Relaxed structures: Y5AgCu2

One point defect at a time was put into Y5AgCu2: Cu-on-Y antisite (12-fold site); Cu interstitial; C interstitial. The perfect cell has 32 atoms. Its lattice was held, and the atoms relaxed.

Y5AgCu2 (I4/mcm), relaxed in r2SCAN:
{"group": "I4/mcm", "cell": {"a": 7.836, "c": 12.97}, "sites": [["Ag", "4a", 0, 0, 0.25], ["Cu", "8h", 0.125, 0.375, 0], ["Y", "4c", 0, 0, 0], ["Y", "16l", 0.1612, 0.3388, 0.3598]]}

Y5AgCu2 (I4/mcm), relaxed in PBEsol:
{"group": "I4/mcm", "cell": {"a": 7.741, "c": 12.703}, "sites": [["Ag", "4a", 0, 0, 0.25], ["Cu", "8h", 0.1244, 0.3756, 0], ["Y", "4c", 0, 0, 0], ["Y", "16l", 0.1602, 0.3398, 0.3582]]}

Y5AgCu2 (I4/mcm), relaxed in r2SCAN+D3(BJ):
{"group": "I4/mcm", "cell": {"a": 7.789, "c": 12.84}, "sites": [["Ag", "4a", 0, 0, 0.25], ["Cu", "8h", 0.1253, 0.3747, 0], ["Y", "4c", 0, 0, 0], ["Y", "16l", 0.1607, 0.3393, 0.3588]]}

A neutral Cu-on-Y antisite (12-fold site) in Y5AgCu2 (I4/mcm), 32-atom cell, relaxed in r2SCAN:
32
Lattice="-7.8361 0 0 0 -7.8361 0 0 0 12.9698" pbc="T T T"
Cu -2.885 -6.803 0.072
Cu -6.861 -4.821 0.091
Cu -0.903 -2.943 0.091
Y -4.173 -3.686 0.277
Y -7.604 -0.254 0.277
Y -5.096 -6.511 1.845
Y -2.593 -1.178 1.845
Y -1.219 -5.137 1.859
Cu -6.963 -3.045 1.964
Ag -0.031 -7.72 3.296
Ag -3.802 -3.949 3.296
Y -5.392 -1.474 4.177
Y -2.733 -6.651 4.609
Y -6.549 -5.088 4.567
Y -1.17 -2.631 4.567
Y -7.772 -7.824 6.444
Cu -4.927 -6.91 6.375
Cu -0.983 -4.901 6.38
Y -3.906 -3.854 6.444
Cu -2.992 -1.009 6.375
Cu -6.827 -2.909 6.485
Y -2.662 -6.58 8.241
Y -6.586 -5.188 8.264
Y -1.27 -2.668 8.264
Y -5.16 -1.242 8.289
Ag -7.791 -7.835 9.743
Ag -3.917 -3.873 9.743
Y -6.592 -2.674 11.06
Y -5.164 -6.484 11.215
Y -1.307 -5.225 11.248
Y -2.565 -1.246 11.215
Cu -4.82 -0.902 12.963

A neutral Cu-on-Y antisite (12-fold site) in Y5AgCu2 (I4/mcm), 32-atom cell, relaxed in PBEsol:
32
Lattice="-7.7407 0 0 0 -7.7407 0 0 0 12.7031" pbc="T T T"
Cu -4.786 -0.916 0.012
Cu -2.859 -6.729 0.077
Cu -6.77 -4.759 0.069
Cu -0.889 -2.899 0.069
Y -4.102 -3.678 0.232
Y -7.548 -0.232 0.232
Y -5.055 -6.447 1.818
Y -1.182 -5.052 1.826
Y -2.576 -1.185 1.818
Cu -6.826 -2.956 1.929
Ag -0.021 -7.644 3.214
Ag -3.774 -3.892 3.214
Y -5.298 -1.428 4.15
Y -2.681 -6.552 4.488
Y -6.466 -5.012 4.471
Y -1.142 -2.596 4.471
Cu -4.867 -6.827 6.228
Cu -2.957 -0.997 6.228
Y -7.699 -7.724 6.336
Cu -0.964 -4.834 6.263
Y -3.853 -3.829 6.336
Cu -6.754 -2.884 6.384
Y -2.64 -6.51 8.082
Y -6.516 -5.132 8.12
Y -1.262 -2.646 8.12
Y -5.089 -1.218 8.117
Ag -3.872 -3.837 9.554
Ag -7.707 -0.001 9.554
Y -6.506 -2.635 10.8
Y -5.091 -6.425 10.966
Y -1.285 -5.155 10.995
Y -2.555 -1.221 10.966

A neutral Cu-on-Y antisite (12-fold site) in Y5AgCu2 (I4/mcm), 32-atom cell, relaxed in r2SCAN+D3(BJ):
32
Lattice="-7.7887 0 0 0 -7.7887 0 0 0 12.84" pbc="T T T"
Cu -4.812 -0.917 0.021
Cu -2.867 -6.761 0.085
Cu -6.816 -4.799 0.08
Cu -0.905 -2.922 0.08
Y -4.134 -3.685 0.256
Y -7.58 -0.24 0.256
Y -5.075 -6.479 1.841
Y -1.196 -5.09 1.846
Y -2.584 -1.181 1.841
Cu -6.882 -2.987 1.92
Ag -0.026 -7.679 3.257
Ag -3.785 -3.92 3.257
Y -5.347 -1.453 4.151
Y -2.706 -6.6 4.544
Y -6.509 -5.049 4.518
Y -1.155 -2.614 4.518
Cu -4.9 -6.866 6.293
Cu -0.977 -4.871 6.321
Cu -2.972 -1.006 6.293
Y -7.734 -7.773 6.39
Y -3.879 -3.84 6.39
Cu -6.786 -2.891 6.435
Y -2.653 -6.548 8.166
Y -6.548 -5.16 8.2
Y -1.265 -2.654 8.2
Y -5.122 -1.228 8.207
Ag -3.895 -3.859 9.653
Ag -7.754 0 9.653
Y -6.548 -2.654 10.942
Y -5.13 -6.464 11.095
Y -1.297 -5.192 11.119
Y -2.57 -1.236 11.095

A neutral Cu interstitial in Y5AgCu2 (I4/mcm), 32-atom cell, relaxed in r2SCAN:
33
Lattice="-7.8361 0 0 0 -7.8361 0 0 0 12.9698" pbc="T T T"
Cu -6.86 -4.894 0.038
Y -7.776 -7.718 0.084
Cu -2.976 -6.845 0.071
Y -4.036 -3.978 0.084
Cu -1.011 -2.907 0.052
Cu -4.909 -0.942 0.071
Y -1.298 -5.11 1.837
Y -6.644 -2.62 1.837
Y -2.624 -1.294 1.767
Y -5.141 -6.613 2.033
Ag -3.912 -4.02 3.267
Ag -7.734 -0.006 3.267
Y -2.399 -6.696 4.604
Y -5.058 -1.519 4.604
Y -6.698 -5.056 4.666
Y -1.345 -2.573 4.682
Cu -4.789 -6.965 5.975
Cu -2.92 -0.998 6.436
Y -7.482 -7.773 6.546
Cu -1.041 -4.855 6.467
Y -3.981 -4.272 6.546
Cu -6.899 -2.877 6.467
Y -2.373 -6.711 8.324
Cu -5.132 -6.622 8.268
Y -1.411 -2.507 8.299
Y -5.043 -1.545 8.324
Y -6.955 -4.799 8.496
Ag -7.682 -7.75 9.735
Ag -4.005 -4.072 9.735
Y -5.182 -6.572 11.114
Y -2.641 -1.277 11.226
Y -1.38 -5.086 11.252
Y -6.668 -2.538 11.252

A neutral Cu interstitial in Y5AgCu2 (I4/mcm), 32-atom cell, relaxed in PBEsol:
33
Lattice="-7.7407 0 0 0 -7.7407 0 0 0 12.7031" pbc="T T T"
Cu -6.789 -4.822 0.003
Cu -0.991 -2.88 0.034
Y -7.687 -7.599 0.093
Cu -2.937 -6.772 0.096
Y -4.012 -3.924 0.093
Cu -4.839 -0.933 0.096
Y -1.289 -5.028 1.804
Y -6.583 -2.581 1.804
Y -2.578 -1.293 1.753
Y -5.062 -6.55 2.031
Ag -3.868 -3.99 3.205
Ag -7.621 -0.002 3.205
Y -2.339 -6.622 4.488
Y -4.989 -1.531 4.488
Y -6.631 -4.98 4.559
Y -1.322 -2.548 4.573
Cu -4.73 -6.881 5.787
Cu -2.886 -0.985 6.277
Y -7.372 -7.674 6.417
Cu -1.028 -4.777 6.353
Y -3.937 -4.239 6.417
Cu -6.834 -2.842 6.353
Y -2.342 -6.653 8.143
Cu -5.081 -6.53 8.085
Y -1.401 -2.47 8.13
Y -4.958 -1.528 8.143
Y -6.88 -4.731 8.388
Ag -7.582 -7.642 9.537
Ag -3.969 -4.029 9.537
Y -5.098 -6.513 10.903
Y -1.402 -5.018 10.996
Y -6.594 -2.468 10.996
Y -2.603 -1.268 10.99

A neutral Cu interstitial in Y5AgCu2 (I4/mcm), 32-atom cell, relaxed in r2SCAN+D3(BJ):
33
Lattice="-7.7887 0 0 0 -7.7887 0 0 0 12.84" pbc="T T T"
Cu -6.814 -4.869 0.027
Cu -1.005 -2.89 0.048
Y -7.728 -7.673 0.086
Cu -2.954 -6.805 0.081
Y -4.01 -3.955 0.086
Cu -4.878 -0.941 0.081
Y -1.282 -5.078 1.826
Y -6.605 -2.613 1.826
Y -2.606 -1.288 1.763
Y -5.105 -6.578 2.035
Ag -3.886 -3.999 3.238
Ag -7.684 -0.009 3.238
Y -2.381 -6.651 4.544
Y -5.032 -1.514 4.544
Y -6.663 -5.02 4.615
Y -1.332 -2.562 4.628
Cu -4.769 -6.914 5.877
Cu -1.039 -4.823 6.408
Cu -6.86 -2.856 6.408
Cu -2.903 -0.991 6.366
Y -7.445 -7.725 6.479
Y -3.958 -4.238 6.479
Y -2.365 -6.67 8.246
Cu -5.107 -6.576 8.164
Y -1.401 -2.494 8.227
Y -5.013 -1.53 8.246
Y -6.916 -4.767 8.432
Ag -7.637 -7.702 9.641
Ag -3.981 -4.046 9.641
Y -5.142 -6.541 11.002
Y -1.373 -5.058 11.129
Y -6.625 -2.521 11.129
Y -2.625 -1.269 11.106

A neutral C interstitial in Y5AgCu2 (I4/mcm), 32-atom cell, relaxed in r2SCAN:
33
Lattice="-7.8361 0 0 0 -7.8361 0 0 0 12.9698" pbc="T T T"
Cu -2.928 -6.871 0.14
Cu -4.882 -0.978 0.173
Y -7.825 -0.023 0.288
Y -1.298 -5.062 1.782
Y -6.452 -2.787 1.795
Y -2.696 -1.448 1.873
Y -5.077 -6.449 2.054
Ag -3.858 -3.845 3.217
Ag -0.129 -0.098 3.302
C -4.83 -6.542 4.432
Y -5.297 -1.059 4.609
Y -2.507 -6.654 4.691
Y -6.79 -5.32 4.722
Y -1.162 -2.619 4.781
Y -4.02 -3.943 6.231
Cu -4.894 -6.815 6.468
Cu -2.914 -1.007 6.536
Cu -6.862 -2.93 6.635
Cu -1.013 -4.949 6.683
Y -0.051 -0.064 6.894
Y -5.049 -1.285 8.323
Y -2.795 -6.478 8.406
Y -6.483 -5.13 8.421
Y -1.405 -2.772 8.439
Ag -3.952 -3.9 9.715
Ag -7.833 -0.032 9.894
Y -1.138 -5.294 11.178
Y -6.597 -2.554 11.162
Y -2.604 -1.152 11.247
Y -5.268 -6.708 11.293
Y -3.882 -3.968 12.732
Cu -0.961 -2.929 12.928
Cu -6.819 -4.902 12.953

A neutral C interstitial in Y5AgCu2 (I4/mcm), 32-atom cell, relaxed in PBEsol:
33
Lattice="-7.7407 0 0 0 -7.7407 0 0 0 12.7031" pbc="T T T"
Cu -2.9 -6.793 0.128
Cu -4.828 -0.962 0.154
Y -0.005 -0.044 0.199
Y -1.256 -5.028 1.769
Y -6.401 -2.738 1.79
Y -2.669 -1.409 1.859
Y -5.048 -6.394 1.991
Ag -3.831 -3.83 3.184
Ag -0.097 -0.096 3.211
C -4.776 -6.469 4.339
Y -5.196 -1.075 4.524
Y -2.469 -6.56 4.581
Y -6.689 -5.207 4.607
Y -1.172 -2.6 4.662
Y -3.955 -3.912 6.195
Cu -4.83 -6.734 6.352
Cu -2.879 -0.983 6.41
Cu -1.001 -4.864 6.549
Cu -6.785 -2.894 6.504
Y -0.026 -0.057 6.689
Y -5.008 -1.247 8.183
Y -2.736 -6.429 8.251
Y -6.437 -5.071 8.261
Y -1.356 -2.703 8.288
Ag -3.894 -3.862 9.532
Ag -0.005 -0.032 9.668
Y -1.145 -5.205 10.928
Y -6.501 -2.556 10.915
Y -5.179 -6.593 11.016
Y -2.616 -1.153 10.988
Y -3.824 -3.912 12.53
Cu -6.742 -4.836 12.682
Cu -0.945 -2.902 12.664

A neutral C interstitial in Y5AgCu2 (I4/mcm), 32-atom cell, relaxed in r2SCAN+D3(BJ):
33
Lattice="-7.7887 0 0 0 -7.7887 0 0 0 12.84" pbc="T T T"
Cu -2.908 -6.831 0.147
Cu -4.858 -0.975 0.176
Y -7.785 -0.032 0.227
Y -1.268 -5.045 1.772
Y -6.44 -2.76 1.787
Y -2.671 -1.424 1.874
Y -5.076 -6.426 2.02
Ag -3.846 -3.833 3.207
Ag -0.113 -0.089 3.256
C -4.815 -6.52 4.383
Y -2.495 -6.593 4.623
Y -5.247 -1.086 4.562
Y -6.728 -5.242 4.669
Y -1.162 -2.617 4.721
Y -3.974 -3.913 6.242
Cu -4.863 -6.777 6.409
Cu -2.899 -1.001 6.464
Cu -1.011 -4.91 6.624
Cu -6.817 -2.908 6.584
Y -0.049 -0.058 6.775
Y -2.761 -6.471 8.334
Y -5.038 -1.257 8.26
Y -6.465 -5.116 8.354
Y -1.366 -2.727 8.38
Ag -3.917 -3.886 9.625
Ag -0.002 -0.033 9.778
Y -1.156 -5.244 11.048
Y -6.54 -2.563 11.031
Y -2.621 -1.157 11.124
Y -5.209 -6.648 11.164
Y -3.856 -3.938 12.643
Cu -6.78 -4.874 12.809
Cu -0.959 -2.911 12.787
